Relaxed structures: VBGe2

In VBGe2, every V atom was replaced by Nb or Ta. Each began in the structure of VBGe2, and the atoms and the lattice relaxed within its symmetry.

VBGe2 (P3m1), relaxed in r2SCAN (VASP):
{"group": "P3m1", "cell": {"a": 3.633, "c": 5.337}, "sites": [["B", "1a", 0, 0, 0.7212], ["Ge", "1a", 0, 0, 0.3298], ["Ge", "1c", "2/3", "1/3", 0.0786], ["V", "1c", "2/3", "1/3", 0.6204]]}

VBGe2 (P3m1), relaxed in LDA (GPAW):
{"group": "P3m1", "cell": {"a": 3.555, "c": 5.237}, "sites": [["B", "1a", 0, 0, 0.7384], ["Ge", "1a", 0, 0, 0.3338], ["Ge", "1c", "2/3", "1/3", 0.0644], ["V", "1c", "2/3", "1/3", 0.6135]]}

VBGe2 (P3m1), relaxed in SCAN (GPAW):
{"group": "P3m1", "cell": {"a": 3.607, "c": 5.328}, "sites": [["B", "1a", 0, 0, 0.7296], ["Ge", "1a", 0, 0, 0.3306], ["Ge", "1c", "2/3", "1/3", 0.0716], ["V", "1c", "2/3", "1/3", 0.6183]]}

NbBGe2 (P3m1), relaxed in PBEsol (VASP):
{"group": "P3m1", "cell": {"a": 3.741, "c": 5.486}, "sites": [["B", "1a", 0, 0, 0.7243], ["Ge", "1a", 0, 0, 0.3226], ["Ge", "1c", "2/3", "1/3", 0.0865], ["Nb", "1c", "2/3", "1/3", 0.6166]]}

NbBGe2 (P3m1), relaxed in LDA (GPAW):
{"group": "P3m1", "cell": {"a": 3.709, "c": 5.443}, "sites": [["B", "1a", 0, 0, 0.7249], ["Ge", "1a", 0, 0, 0.3228], ["Ge", "1c", "2/3", "1/3", 0.0857], ["Nb", "1c", "2/3", "1/3", 0.6166]]}

TaBGe2 (P3m1), relaxed in PBEsol (VASP):
{"group": "P3m1", "cell": {"a": 3.744, "c": 5.491}, "sites": [["B", "1a", 0, 0, 0.7234], ["Ge", "1a", 0, 0, 0.3216], ["Ge", "1c", "2/3", "1/3", 0.0872], ["Ta", "1c", "2/3", "1/3", 0.6178]]}

TaBGe2 (P3m1), relaxed in LDA (GPAW):
{"group": "P3m1", "cell": {"a": 3.712, "c": 5.451}, "sites": [["B", "1a", 0, 0, 0.7237], ["Ge", "1a", 0, 0, 0.3218], ["Ge", "1c", "2/3", "1/3", 0.0867], ["Ta", "1c", "2/3", "1/3", 0.6179]]}

TaBGe2 (P3m1), relaxed in SCAN (GPAW):
{"group": "P3m1", "cell": {"a": 3.744, "c": 5.516}, "sites": [["B", "1a", 0, 0, 0.7208], ["Ge", "1a", 0, 0, 0.32], ["Ge", "1c", "2/3", "1/3", 0.0895], ["Ta", "1c", "2/3", "1/3", 0.6198]]}

NbBGe2 (P3m1), held on the lattice of VBGe2, relaxed in r2SCAN (VASP):
{"group": "P3m1", "cell": {"a": 3.633, "c": 5.337}, "sites": [["B", "1a", 0, 0, 0.8196], ["Ge", "1a", 0, 0, 0.3033], ["Ge", "1c", "2/3", "1/3", 0.045], ["Nb", "1c", "2/3", "1/3", 0.5822]]}

NbBGe2 (P3m1), held on the lattice of VBGe2, relaxed in PBEsol (VASP):
{"group": "P3m1", "cell": {"a": 3.585, "c": 5.291}, "sites": [["B", "1a", 0, 0, 0.8238], ["Ge", "1a", 0, 0, 0.3031], ["Ge", "1c", "2/3", "1/3", 0.0424], ["Nb", "1c", "2/3", "1/3", 0.5807]]}

NbBGe2 (P3m1), held on the lattice of VBGe2, relaxed in LDA (GPAW):
{"group": "P3m1", "cell": {"a": 3.555, "c": 5.237}, "sites": [["B", "1a", 0, 0, 0.826], ["Ge", "1a", 0, 0, 0.304], ["Ge", "1c", "2/3", "1/3", 0.0408], ["Nb", "1c", "2/3", "1/3", 0.5792]]}
